Tetragonal Sn2ZnSe3 from first principles

This crystal was built from Pb2ZnTe3 (I4/mmm; itself made from PbTe by substitution) by replacing Te by Se, then replacing Pb by Sn.

How was it computed?
The geometry is from rev-vdW-DF2 (VASP, 500 eV cutoff) under symmetry constraints.

Computing times, on virtual CPUs of a shared server
Method | k-points | One run
rev-vdW-DF2 (VASP) | 8×8×8 | 1.8 min on 2 CPUs
One run is the wall time to compute the 6-atom cell from scratch, at fixed geometry with those k-points, plus any analysis of its bands, orbitals and charges, which differs between methods.

A machine-learned potential finds that this structure, once disturbed, distorts and gains at least 80 meV per atom. The density of states is a broadened average over interpolated bands, and can be 20% or more from the value at the Fermi level itself.

Where are the atoms?
The crystal is tetragonal (I4/mmm). Its primitive cell in JSON:
{"lattice_angstrom": [[0.0, -4.1946, 0.0], [-4.1946, 0.0, 0.0], [2.0973, -2.0973, -8.5943]], "species": ["Zn", "Se", "Se", "Se", "Sn", "Sn"], "fractional": [[0.5, 0.5, 0.0], [0.0, 0.0, 0.0], [0.3524, 0.6476, 0.2951], [0.6476, 0.3524, 0.7049], [0.8387, 0.1613, 0.3226], [0.1613, 0.8387, 0.6774]]}

What does the calculation predict?
Method | Formation energy (eV/atom) | Volume per atom (Å³) | Density of states at E_F (states/eV per atom)
rev-vdW-DF2 | −0.414 | 25.20 | 0.10

It has no band gap in rev-vdW-DF2.